Relaxed structures: AlB3N4

In AlB3N4 at 1 GPa, every N atom was replaced by P, As or Sb. Each began in the structure of AlB3N4, and the atoms and the lattice relaxed at 1 GPa within its symmetry.

AlB3P4 (Pmm2), at 1 GPa, relaxed in PBE+D3(BJ) (VASP):
{"group": "Pmm2", "cell": {"a": 3.329, "b": 6.551, "c": 5.965}, "sites": [["Al", "1a", 0, 0, 0.9831], ["B", "1b", 0, 0.5, 0.0083], ["B", "1c", 0.5, 0, 0.4973], ["B", "1d", 0.5, 0.5, 0.5066], ["P", "1a", 0, 0, 0.6251], ["P", "1b", 0, 0.5, 0.3394], ["P", "1c", 0.5, 0, 0.2007], ["P", "1d", 0.5, 0.5, 0.8396]]}

AlB3As4 (Pmm2), at 1 GPa, relaxed in PBE+D3(BJ) (VASP):
{"group": "Pmm2", "cell": {"a": 3.507, "b": 6.704, "c": 6.25}, "sites": [["Al", "1a", 0, 0, 0.9862], ["As", "1a", 0, 0, 0.6294], ["As", "1b", 0, 0.5, 0.3382], ["As", "1c", 0.5, 0, 0.1981], ["As", "1d", 0.5, 0.5, 0.8381], ["B", "1b", 0, 0.5, 0.0069], ["B", "1c", 0.5, 0, 0.4975], ["B", "1d", 0.5, 0.5, 0.5054]]}

AlB3Sb4 (Pmm2), at 1 GPa, relaxed in PBE+D3(BJ) (VASP):
{"group": "Pmm2", "cell": {"a": 3.881, "b": 6.249, "c": 6.948}, "sites": [["Al", "1a", 0, 0, 0.9877], ["B", "1b", 0, 0.5, 0.0049], ["B", "1c", 0.5, 0, 0.5005], ["B", "1d", 0.5, 0.5, 0.5043], ["Sb", "1a", 0, 0, 0.6328], ["Sb", "1b", 0, 0.5, 0.3333], ["Sb", "1c", 0.5, 0, 0.1995], ["Sb", "1d", 0.5, 0.5, 0.837]]}
